Trigonal InB5N3P3 from first principles

This crystal was derived from AlB5N3P3 (P3m1; itself made from BN by substitution) by replacing Al by In.

How was it computed?
VASP relaxed the cell in rev-vdW-DF2, with PBE PAW potentials (B, N, P, In_d), a 520 eV cutoff, Gaussian smearing of 0.1 eV.

Computing times, on virtual CPUs of a shared server
Method | k-points | One run
rev-vdW-DF2 (VASP) | 13×13×2 | 3.6 min on 2 CPUs
r2SCAN+rVV10 (VASP) | 13×13×2 | 13 min on 2 CPUs
One run is the wall time to compute the 12-atom cell from scratch, at fixed geometry with those k-points, plus any analysis of its bands, orbitals and charges, which differs between methods.

A machine-learned potential finds that this structure, once disturbed, distorts and gains at least 391 meV per atom. The density of states is a broadened average over interpolated bands, and can be 20% or more from the value at the Fermi level itself. The formation energy's elemental references include orthorhombic P.

Where are the atoms?
Trigonal, P3m1 (No. 156), with a = 3.021 Å, c = 17.800 Å
B 1b (1/3, 2/3, 0.1119), 1c (2/3, 1/3, 0.2929), 1b (1/3, 2/3, 0.4753), 1c (2/3, 1/3, 0.6366), 1c (2/3, 1/3, 0.9606)
N 1a (0, 0, 0.2921), 1a (0, 0, 0.6113), 1a (0, 0, 0.8343)
In 1b (1/3, 2/3, 0.7626)
P 1a (0, 0, 0.9278), 1a (0, 0, 0.0948), 1a (0, 0, 0.4999)

What does the calculation predict?
Property | rev-vdW-DF2
Formation energy (eV/atom) | 0.356
Volume per atom (Å³) | 11.72
Density of states within 0.4 eV of E_F (states/eV per atom) | 0.24

It has no band gap in rev-vdW-DF2. The tight-binding model GFN1-xTB has no result, as it relaxes the crystal to another structure.

What is known of its stability?
In rev-vdW-DF2 it is unstable against its elements.